Crystal record: K2Ba3Ca3 (R3m)

This crystal was modelled from Cs2Ba3Sr3 (R3m; itself made from RbSr3 by substitution) by replacing Cs by K, then replacing Sr by Ca.

Method
PBE: plane-wave DFT (Quantum ESPRESSO), gave the structure
PET-OMAD-S: machine-learned potential, relaxed for itself

Computing times, on virtual CPUs of a shared server
Method | k-points | One run
PBE (Quantum ESPRESSO) | 7×7×7 | 2.9 min on 8 CPUs
LAK (VASP) | 7×7×7 | not given
PET-OMAD-S | n/a | under 1 s on 1 CPU
One run is the wall time to compute the 8-atom cell from scratch, at fixed geometry with those k-points, plus any analysis of its bands, orbitals and charges, which differs between methods.

The density of states is a broadened average over interpolated bands, and can be 20% or more from the value at the Fermi level itself. The k-mesh alone can make changes of about 3% in the density of states, so its trend here is hardly resolved.

Structure
The crystal is trigonal (R3m). Its primitive cell in extended XYZ format, in Å:
8
Lattice="0 -3.4153 5.9154 0 -3.4153 -5.9154 11.1472 3.4153 -1.9718" pbc="T T T"
Ca 6.973 -3.415 -1.972
Ca 8.278 0 0
Ca 2.885 -3.415 -1.972
K 11.059 -3.415 -1.972
K 5.649 0 -3.944
Ba 9.728 0 -3.944
Ba 4.205 0 0
Ba 1.386 -3.415 1.972

Properties
Method | Formation energy (eV/atom) | Volume per atom (Å³) | Density of states within 0.4 eV of E_F (states/eV per atom)
PBE | 0.135 | 56.30 | 1.47
PET-OMAD-S | 0.116 | 53.58 | n/a

It has no band gap in PBE, and the states at the Fermi level are mainly Ba d and Ca d.

Stability
At 0 K, PET-OMAD-S finds a vibration that is very soft or unstable. In PBE it is unstable against its elements.